Relaxed structures: GaAl2P2Sb

Biaxial strain was applied to GaAl2P2Sb in the (001) plane. Positive strain is tensile. Indices refer to the conventional cell of the ordered crystal (I-4m2). The atoms and the rest of the lattice relaxed, so that the only stress is the imposed one.

GaAl2P2Sb (I-4m2), relaxed in MS2 (VASP):
{"group": "I-4m2", "cell": {"a": 4.016, "c": 17.157}, "sites": [["Al", "4e", 0, 0, 0.3466], ["Ga", "2a", 0, 0, 0], ["P", "4f", 0, 0.5, 0.0771], ["Sb", "2d", 0, 0.5, 0.75]]}

GaAl2P2Sb (I-4m2), +1% biaxial strain in the (001) plane, relaxed in r2SCAN (VASP):
{"group": "I-4m2", "cell": {"a": 4.067, "c": 16.983}, "sites": [["Al", "4e", 0, 0, 0.3465], ["Ga", "2a", 0, 0, 0], ["P", "4f", 0, 0.5, 0.0772], ["Sb", "2d", 0, 0.5, 0.75]]}

GaAl2P2Sb (I-4m2), +1% biaxial strain in the (001) plane, relaxed in PBEsol (VASP):
{"group": "I-4m2", "cell": {"a": 4.06, "c": 16.933}, "sites": [["Al", "4e", 0, 0, 0.3468], ["Ga", "2a", 0, 0, 0], ["P", "4f", 0, 0.5, 0.0768], ["Sb", "2d", 0, 0.5, 0.75]]}

GaAl2P2Sb (I-4m2), +1% biaxial strain in the (001) plane, relaxed in MS2 (VASP):
{"group": "I-4m2", "cell": {"a": 4.056, "c": 17.0}, "sites": [["Al", "4e", 0, 0, 0.3466], ["Ga", "2a", 0, 0, 0], ["P", "4f", 0, 0.5, 0.0771], ["Sb", "2d", 0, 0.5, 0.75]]}

GaAl2P2Sb (I-4m2), +2% biaxial strain in the (001) plane, relaxed in r2SCAN (VASP):
{"group": "I-4m2", "cell": {"a": 4.107, "c": 16.821}, "sites": [["Al", "4e", 0, 0, 0.3466], ["Ga", "2a", 0, 0, 0], ["P", "4f", 0, 0.5, 0.0772], ["Sb", "2d", 0, 0.5, 0.75]]}

GaAl2P2Sb (I-4m2), +2% biaxial strain in the (001) plane, relaxed in PBEsol (VASP):
{"group": "I-4m2", "cell": {"a": 4.101, "c": 16.76}, "sites": [["Al", "4e", 0, 0, 0.3469], ["Ga", "2a", 0, 0, 0], ["P", "4f", 0, 0.5, 0.0768], ["Sb", "2d", 0, 0.5, 0.75]]}

GaAl2P2Sb (I-4m2), +2% biaxial strain in the (001) plane, relaxed in MS2 (VASP):
{"group": "I-4m2", "cell": {"a": 4.096, "c": 16.821}, "sites": [["Al", "4e", 0, 0, 0.3467], ["Ga", "2a", 0, 0, 0], ["P", "4f", 0, 0.5, 0.077], ["Sb", "2d", 0, 0.5, 0.75]]}

GaAl2P2Sb (I-4m2), +3% biaxial strain in the (001) plane, relaxed in r2SCAN (VASP):
{"group": "I-4m2", "cell": {"a": 4.147, "c": 16.654}, "sites": [["Al", "4e", 0, 0, 0.3467], ["Ga", "2a", 0, 0, 0], ["P", "4f", 0, 0.5, 0.0772], ["Sb", "2d", 0, 0.5, 0.75]]}

GaAl2P2Sb (I-4m2), +3% biaxial strain in the (001) plane, relaxed in PBEsol (VASP):
{"group": "I-4m2", "cell": {"a": 4.141, "c": 16.582}, "sites": [["Al", "4e", 0, 0, 0.347], ["Ga", "2a", 0, 0, 0], ["P", "4f", 0, 0.5, 0.0767], ["Sb", "2d", 0, 0.5, 0.75]]}

GaAl2P2Sb (I-4m2), +3% biaxial strain in the (001) plane, relaxed in MS2 (VASP):
{"group": "I-4m2", "cell": {"a": 4.136, "c": 16.629}, "sites": [["Al", "4e", 0, 0, 0.3469], ["Ga", "2a", 0, 0, 0], ["P", "4f", 0, 0.5, 0.077], ["Sb", "2d", 0, 0.5, 0.75]]}

GaAl2P2Sb (I-4m2), +3% biaxial strain in the (001) plane, other dimensions held, relaxed in r2SCAN (VASP):
{"group": "I-4m2", "cell": {"a": 4.147, "c": 17.14}, "sites": [["Al", "4e", 0, 0, 0.3462], ["Ga", "2a", 0, 0, 0], ["P", "4f", 0, 0.5, 0.0774], ["Sb", "2d", 0, 0.5, 0.75]]}

GaAl2P2Sb (I-4m2), +3% biaxial strain in the (001) plane, other dimensions held, relaxed in PBEsol (VASP):
{"group": "I-4m2", "cell": {"a": 4.141, "c": 17.102}, "sites": [["Al", "4e", 0, 0, 0.3465], ["Ga", "2a", 0, 0, 0], ["P", "4f", 0, 0.5, 0.077], ["Sb", "2d", 0, 0.5, 0.75]]}

GaAl2P2Sb (I-4m2), +3% biaxial strain in the (001) plane, other dimensions held, relaxed in MS2 (VASP):
{"group": "I-4m2", "cell": {"a": 4.136, "c": 17.156}, "sites": [["Al", "4e", 0, 0, 0.3463], ["Ga", "2a", 0, 0, 0], ["P", "4f", 0, 0.5, 0.0773], ["Sb", "2d", 0, 0.5, 0.75]]}
